SnCdSeTe (Pmm2)

This crystal was built from PbCdSeTe (Pmm2; itself made from CdSe by substitution) by replacing Pb by Sn.

How was it computed?
Structure relaxed by PBE in the program VASP. Also run on that structure: GLLB-SC (GPAW). Relaxed separately: the machine-learned potential PET-OMat-S.

Computing times, on virtual CPUs of a shared server
Method | k-points | One run
PBE (VASP) | 6×6×4 | not given
GLLB-SC (GPAW) | 6×6×4 | 57 s on 2 CPUs
PET-OMat-S | n/a | under 1 s on 1 CPU
One run is the wall time to compute the 4-atom cell from scratch, at fixed geometry with those k-points, plus any analysis of its bands, orbitals and charges, which differs between methods.

A machine-learned potential finds that this structure, once disturbed, distorts and gains at least 71 meV per atom. Spin-orbit coupling is left out of the properties listed below, though the crystal holds Te. In GLLB-SC, the valence edge lies off the points of symmetry and was only roughly located, which at times puts the hole mass 10% or more off.

Where are the atoms?
The crystal is orthorhombic, Pmm2 (No. 25), with a = 4.502 Å, b = 4.991 Å, c = 6.661 Å. Its sites are Se 1b (0, 1/2, 0.736); Cd 1d (1/2, 1/2, 0.512); Te 1c (1/2, 0, 0.285); Sn 1a (0, 0, 0.968). Cd has 2 Se at 2.70 and 2 Te at 2.92 Å; Sn has 2 Se at 2.94 and 2 Te at 3.09 Å.

What does the calculation predict?
Band gap (eV): PBE gives 0.05, GLLB-SC gives 0.38
Formation energy (eV/atom): PBE gives −0.295, PET-OMat-S gives −0.315
Volume per atom (Å³): PBE gives 37.42, PET-OMat-S gives 37.25
Harmonic-mean electron mass (m_e): GLLB-SC gives 0.306
Harmonic-mean hole mass (m_e): GLLB-SC gives 0.50
Highest TO phonon at Γ (cm⁻¹): PBE gives 150, PET-OMat-S gives 147

PBE+D3(BJ) in the program GPAW has no result, as its relaxation didn't settle in 14 steps.

What is known of its stability?
At 0 K, PBE finds it unstable against strain, though PBE in the program GPAW finds no imaginary vibration at the zone centre.